Relaxed structures: Cu3Ag2Zn

In Cu3Ag2Zn, a fraction x of the Zn atoms was replaced by Cd. Every composition used one cell of 12 atoms with 2 of these sites, and the atoms and the lattice relaxed.

Cu3Ag2Zn (Cmmm), relaxed in r2SCAN (VASP):
{"group": "Cmmm", "cell": {"a": 3.933, "b": 11.794, "c": 7.157}, "sites": [["Ag", "2a", 0, 0, 0], ["Ag", "2d", 0, 0, 0.5], ["Ag", "4i", 0, 0.3336, 0], ["Cu", "4l", 0, 0.5, 0.2572], ["Cu", "8n", 0, 0.1717, 0.2641], ["Zn", "4j", 0, 0.3344, 0.5]]}

Cu3Ag2Zn (Cmmm), relaxed in PBEsol (VASP):
{"group": "Cmmm", "cell": {"a": 3.899, "b": 11.681, "c": 7.134}, "sites": [["Ag", "2a", 0, 0, 0], ["Ag", "2d", 0, 0, 0.5], ["Ag", "4i", 0, 0.3335, 0], ["Cu", "4l", 0, 0.5, 0.2565], ["Cu", "8n", 0, 0.1711, 0.2626], ["Zn", "4j", 0, 0.3343, 0.5]]}

Cu6Ag4ZnCd (Amm2), unstable to distortion according to a learned potential, relaxed in PBEsol (VASP):
{"group": "Amm2", "cell": {"a": 7.308, "b": 3.918, "c": 11.774}, "sites": [["Ag", "2a", 0, 0, 0.3338], ["Ag", "2a", 0, 0, 0.667], ["Ag", "2a", 0, 0, 0.9994], ["Ag", "2b", 0.5, 0, 0.0037], ["Cd", "2b", 0.5, 0, 0.3328], ["Cu", "4c", 0.2508, 0, 0.8298], ["Cu", "4c", 0.2509, 0, 0.5046], ["Cu", "4c", 0.2526, 0, 0.1659], ["Zn", "2b", 0.5, 0, 0.6626]]}

Cu3Ag2Cd (Cmmm), unstable to distortion according to a learned potential, relaxed in PBEsol (VASP):
{"group": "Cmmm", "cell": {"a": 4.016, "b": 12.013, "c": 7.223}, "sites": [["Ag", "2a", 0, 0, 0], ["Ag", "2d", 0, 0, 0.5], ["Ag", "4i", 0, 0.3329, 0], ["Cd", "4j", 0, 0.336, 0.5], ["Cu", "4l", 0, 0.5, 0.2434], ["Cu", "8n", 0, 0.1655, 0.2442]]}
